Crystal record: Pt3Cu4Al5 (Cmm2)

This crystal was derived from Ir3Cu4Al5 (Cmm2; itself made from Al2Cu by substitution) by replacing Ir by Co, then replacing Co by Pt.

Method
The geometry is from PBEsol (VASP, 500 eV cutoff) under symmetry constraints. Values from the machine-learned potential SevenNet-0 follow a separate relaxation.

Computing times, on virtual CPUs of a shared server
Method | k-points | One run
PBEsol (VASP) | 8×8×4 | 2.5 min on 6 CPUs
SevenNet-0 | n/a | under 1 s on 1 CPU
One run is the wall time to compute the 12-atom cell from scratch, at fixed geometry with those k-points, plus any analysis of its bands, orbitals and charges, which differs between methods.

A machine-learned potential finds that this structure, once disturbed, distorts and gains at least 237 meV per atom. The density of states is a broadened average over interpolated bands, and can be 20% or more from the value at the Fermi level itself.

Structure
The crystal is orthorhombic, Cmm2 (No. 35), with a = 4.539 Å, b = 8.937 Å, c = 8.288 Å. Its sites are Al 4e (0, 0.348, 0.239), 2a (0, 0, 0.421), 2b (0, 1/2, 0.931), 2b (0, 1/2, 0.618); Cu 4c (1/4, 1/4, 0.994), 4c (1/4, 1/4, 0.484); Pt 2a (0, 0, 0.120), 4e (0, 0.146, 0.738).

Properties
Property | PBEsol | SevenNet-0
Formation energy (eV/atom) | −0.270 | −0.339
Volume per atom (Å³) | 14.01 | 14.39
Density of states within 0.4 eV of E_F (states/eV per atom) | 0.33 | n/a

It has no band gap in PBEsol.

Stability
At 0 K, SevenNet-0 finds it unstable, with imaginary vibration at the zone centre (down to 114i cm⁻¹).